Relaxed structures: Li3AgPCl

Films of Li3AgPCl with (11-20) faces were cut to different thicknesses. Each has the bulk's composition, and bare surfaces. Indices refer to the conventional cell of the ordered crystal (R3m). The in-plane lattice was held at the bulk's, and all atoms relaxed.

Li3AgPCl (R3m), relaxed in PBEsol (VASP):
{"group": "R3m", "cell": {"a": 7.088, "c": 8.106}, "sites": [["Ag", "3a", 0, 0, 0.5791], ["Cl", "3a", 0, 0, 0.2849], ["Li", "9b", 0.1894, 0.3788, 0.7565], ["P", "3a", 0, 0, 0.8666]]}

The (11-20) surface of Li3AgPCl (R3m), 3.5 Å film, relaxed in PBEsol (VASP):
6
Lattice="4.9037 -0.0001 0 -0.4366 6.7646 0 0 0 16.0606" pbc="T T F"
Li 4.286 4.429 6.67
Ag 2.935 0.567 8.03
P 4.091 2.541 8.03
Li 1.626 2.94 8.03
Cl 1.08 5.386 8.03
Li 4.286 4.429 9.391

The (11-20) surface of Li3AgPCl (R3m), 7.1 Å film, relaxed in PBEsol (VASP):
12
Lattice="4.9037 -0.0001 0 -0.4366 6.7646 0 0 0 19.6044" pbc="T T F"
Cl 1.648 5.297 6.525
Li 3.985 4.537 6.649
Ag 3.03 0.641 7.274
Li 1.586 3.056 7.825
P 4.053 2.569 8.086
Li 4.222 0.812 9.747
Li 4.004 4.194 9.857
P 3.835 5.951 11.519
Li 1.367 6.438 11.78
Ag 2.811 4.023 12.33
Li 4.203 1.155 12.955
Cl 1.866 1.914 13.079

The (11-20) surface of Li3AgPCl (R3m), 10.6 Å film, relaxed in PBEsol (VASP):
18
Lattice="4.9037 -0.0001 0 -0.4366 6.7646 0 0 0 23.1481" pbc="T T F"
Cl 1.662 5.316 6.628
Li 4.003 4.578 6.698
Ag 3.108 0.619 7.388
Li 1.647 3.044 7.793
P 4.098 2.594 8.089
Li 4.339 1.016 9.939
Li 4.432 4.134 9.885
Cl 0.96 1.989 11.574
Ag 2.323 3.963 11.574
P 3.749 5.825 11.574
Li 1.303 6.499 11.574
Li 4.339 1.016 13.209
Li 4.432 4.134 13.263
P 4.098 2.594 15.059
Li 1.647 3.044 15.355
Ag 3.108 0.619 15.76
Li 4.003 4.578 16.451
Cl 1.662 5.316 16.52

The (11-20) surface of Li3AgPCl (R3m), 14.2 Å film, relaxed in PBEsol (VASP):
24
Lattice="4.9037 -0.0001 0 -0.4366 6.7646 0 0 0 26.6919" pbc="T T F"
Cl 0.328 4.797 6.997
Li 2.717 4.226 7.222
Li 0.112 2.611 8.04
P 2.52 2.198 8.61
Li 0.643 5.887 9.082
Ag 3.602 0.561 9.916
Ag 3.354 4.005 9.995
Li 1.191 1.718 10.728
P 4.317 5.803 11.315
Li 1.821 5.425 11.954
Cl 1.731 3.046 12.597
Li 4.247 3.692 13.051
Li 4.466 0.31 13.641
Cl 1.513 6.428 14.095
Li 2.039 2.043 14.738
P 4.535 2.421 15.377
Li 0.973 5.101 15.964
Ag 3.573 0.622 16.697
Ag 3.384 3.944 16.776
Li 0.861 2.504 17.61
P 2.302 5.58 18.082
Li -0.106 5.993 18.652
Li 2.935 0.844 19.47
Cl 0.546 1.414 19.695
